Crystal record: Eu2Os12As7 (P-6)

The starting structure is that of Sm2Fe12P7 (Pm), with Sm replaced by Eu, P replaced by As, and Fe replaced by Os.

Method
VASP relaxed the atoms and the lattice in PBE+U, with PBE PAW potentials (As, Eu, Os), a 520 eV cutoff, Gaussian smearing of 0.1 eV, U = 6 eV on Eu f and 3×7×3 k-points along the computed cell's own vectors. The spins are collinear and spin–orbit coupling is left out, so no moment has an orbital part. An atom's moment is the part within a sphere round it, so the atoms' moments needn't add up to the cell's. In a test, a search of spin orders like the one below ended with antiparallel spins for three in four known antiferromagnets, and with parallel ones for seven in eight ferromagnets.

Computing times, on virtual CPUs of a shared Intel Xeon server
Method | k-points | Work | Runs | Total CPU time
PBE+U (VASP) | 3×7×3 | 1 cell of 21 atoms, relaxed | 3 | 5.3 h
A total includes any relaxation, mostly from another method's geometry, and further runs for band edges, spin states, other properties or references, whose cells and meshes can differ.

The PBE+U formation energy is against the pure elements, each relaxed by the same method, and has no fitted corrections. In a test on known compounds, such values lay typically 0.05 eV per atom from measured enthalpies, and over 0.18 in one case of ten.

Structure
The crystal is hexagonal (P-6). Its 21-atom cell in fractional coordinates:
a, b, c = 9.825, 4.115, 9.825 Å; α, β, γ = 90°, 120°, 90°
As 0.88 0 0.5674
As 0.6874 0 0.12
As 0.4326 0 0.3126
As 0.2885 0.5 0.8843
As 0.5958 0.5 0.7115
As 0.1157 0.5 0.4042
As 0 0 0
Eu 0.3333 0 0.6667
Eu 0.6667 0.5 0.3333
Os 0.6451 0 0.5883
Os 0.9432 0 0.3549
Os 0.4117 0 0.0568
Os 0.1034 0 0.8336
Os 0.7303 0 0.8966
Os 0.1664 0 0.2697
Os 0.0449 0.5 0.6145
Os 0.5696 0.5 0.9551
Os 0.3855 0.5 0.4304
Os 0.8824 0.5 0.7966
Os 0.9142 0.5 0.1176
Os 0.2034 0.5 0.0858

Spin moments in μB, in the same order of atoms:
PBE+U: 0.00 0.00 0.00 0.00 0.00 0.00 0.00 6.66 6.65 −0.07 −0.07 −0.07 −0.04 −0.04 −0.04 −0.08 −0.08 −0.08 −0.03 −0.03 −0.03

Results
Property | Method and value
Net spin moment of the 21-atom cell | PBE+U gives 13.33 μB
Formation energy | PBE+U gives 0.131 eV/atom
Volume | PBE+U gives 16.38 Å³ per atom

In PBE+U the state given has parallel spins, and no gap or one of under 0.1 eV. Its spins started with sizes of 7 μB on Eu. The crystal was first relaxed from a start with parallel spins, and one other pattern of signs was then tried at that geometry. The first state is the one given. The other had antiparallel spins that cancel, and lay within 1 meV per atom of Eu of it, above or below. So small a difference leaves the true order open. The relaxation kept the symmetry of the atoms and their starting spins. Any distortions of under 0.02 Å were then averaged out. The crystal started in the space group Pm and ended in P-6.

As the formation energy is positive, the crystal is unstable against its elements in this method.